Crystal record: TaNbRe2 (P2/m)

The starting structure is that of TaRe (Cmmm), with half of the Ta replaced by Nb in one ordered arrangement.

Structure relaxed by PBE in the program GPAW. Also run on that structure: r2SCAN (VASP). Relaxed separately: the machine-learned potential PET-MAD-S 1.6.

Computing times, on virtual CPUs of a shared server
Method | k-points | One run
PBE (GPAW) | 14×9×8 | 2.1 min on 8 CPUs
r2SCAN (VASP) | 14×9×8 | not given
PET-MAD-S 1.6 | n/a | under 1 s on 1 CPU
One run is the wall time to compute the 4-atom cell from scratch, at fixed geometry with those k-points, plus any analysis of its bands, orbitals and charges, which differs between methods.

The density of states is a broadened average over interpolated bands, and can be 20% or more from the value at the Fermi level itself. The Fermi velocity is from interpolated bands, which at times puts it 10 to 20% too low.

Property | PBE | PET-MAD-S 1.6 | r2SCAN
Formation energy (eV/atom) | −0.171 | −0.195 | n/a
Volume per atom (Å³) | 16.32 | 16.12 | n/a
Bulk modulus (GPa) | n/a | 184 | n/a
Density of states at E_F (states/eV per atom) | 0.56 | n/a | 0.50
Mean Fermi velocity (10⁵ m/s) | 6.2 | n/a | 6.6

It has no band gap in PBE.

At 0 K, PET-MAD-S 1.6 finds no imaginary vibration in a supercell of 64 atoms.

The crystal is monoclinic (P2/m). Its primitive cell in POSCAR format:
TaNbRe2
1.0
2.7828 0 -0.0042
0 4.4863 0
-0.8668 0 5.2311
Nb Ta Re
1 1 2
Direct
0 0.5 0.5
0.5 0.5 0
0.7524 0 0.7502
0.2476 0 0.2498